Crystal record: Pt3Cd3Al2 (Pmm2)

Pt3Cd3Al2 was derived from Pt3Cd3Sn2 (Pmm2; itself made from Ag3Sn by substitution) by replacing Sn by Ge, then replacing Ge by Al.

Structure relaxed by PBEsol in the program VASP. Relaxed separately: the machine-learned potential PET-OMAD-S.

Computing times, on virtual CPUs of a shared server
Method | k-points | One run
PBEsol (VASP) | 9×5×7 | 2.8 min on 1 CPU
PET-OMAD-S | n/a | under 1 s on 1 CPU
One run is the wall time to compute the 8-atom cell from scratch, at fixed geometry with those k-points, plus any analysis of its bands, orbitals and charges, which differs between methods.

The cell's proportions changed by 32% as it relaxed. A machine-learned potential finds that this structure, once disturbed, distorts and gains at least 152 meV per atom. The density of states is a broadened average over interpolated bands, and can be 20% or more from the value at the Fermi level itself.

The crystal is orthorhombic (Pmm2). Its primitive cell in fractional coordinates:
a, b, c = 4.432, 5.726, 5.164 Å; α, β, γ = 90°, 90°, 90°
Cd 0 0.5 0.3361
Cd 0 0.2477 0.8402
Cd 0 0.7523 0.8402
Al 0 0 0.3328
Al 0.5 0.5 0.6562
Pt 0.5 0 0.6457
Pt 0.5 0.2427 0.1744
Pt 0.5 0.7573 0.1744

At 0 K, PET-OMAD-S finds almost no stiffness against one strain.

Method | Formation energy (eV/atom) | Volume per atom (Å³) | Density of states at E_F (states/eV per atom)
PBEsol | −0.325 | 16.38 | 0.32
PET-OMAD-S | −0.327 | 16.27 | n/a

It has no band gap in PBEsol.